Relaxed structures: YSb

In YSb, every Sb atom was replaced by P, As or Bi. Each began in the structure of YSb, and the atoms and the lattice relaxed within its symmetry.

YBi (Fm-3m), relaxed in PBE (VASP):
{"group": "Fm-3m", "cell": {"a": 6.331}, "sites": [["Bi", "4a", 0, 0, 0], ["Y", "4b", 0, 0, 0.5]]}

YAs (Fm-3m), held on the lattice of YSb, relaxed in PBE (VASP):
{"group": "Fm-3m", "cell": {"a": 6.204}, "sites": [["As", "4a", 0, 0, 0], ["Y", "4b", 0, 0, 0.5]]}

YAs (Fm-3m), held on the lattice of YSb, relaxed in r2SCAN (GPAW):
{"group": "Fm-3m", "cell": {"a": 6.205}, "sites": [["As", "4a", 0, 0, 0], ["Y", "4b", 0, 0, 0.5]]}
